Relaxed structures: SrTiO3

Biaxial strain was applied to SrTiO3 in the (110) plane. Positive strain is tensile. The atoms and the rest of the lattice relaxed, so that the only stress is the imposed one.

SrTiO3 (Pm-3m), +0.8% biaxial strain in the (110) plane, relaxed in PBEsol (VASP):
{"group": "Cmmm", "cell": {"a": 5.482, "b": 5.554, "c": 3.927}, "sites": [["O", "2b", 0, 0.5, 0], ["O", "4f", 0.25, 0.25, 0.5], ["Sr", "2a", 0, 0, 0], ["Ti", "2c", 0, 0.5, 0.5]]}

SrTiO3 (Pm-3m), +1.6% biaxial strain in the (110) plane, relaxed in PBEsol (VASP):
{"group": "Cmmm", "cell": {"a": 5.455, "b": 5.598, "c": 3.958}, "sites": [["O", "2b", 0, 0.5, 0], ["O", "4f", 0.25, 0.25, 0.5], ["Sr", "2a", 0, 0, 0], ["Ti", "2c", 0, 0.5, 0.5]]}

SrTiO3 (Pm-3m), +2.4% biaxial strain in the (110) plane, relaxed in PBEsol (VASP):
{"group": "Cmmm", "cell": {"a": 5.429, "b": 5.642, "c": 3.989}, "sites": [["O", "2b", 0, 0.5, 0], ["O", "4f", 0.25, 0.25, 0.5], ["Sr", "2a", 0, 0, 0], ["Ti", "2c", 0, 0.5, 0.5]]}

SrTiO3 (Pm-3m), +2.4% biaxial strain in the (110) plane, other dimensions held, relaxed in PBEsol (VASP):
{"group": "Cmmm", "cell": {"a": 5.51, "b": 5.642, "c": 3.989}, "sites": [["O", "2b", 0, 0.5, 0], ["O", "4f", 0.25, 0.25, 0.5], ["Sr", "2a", 0, 0, 0], ["Ti", "2c", 0, 0.5, 0.5]]}
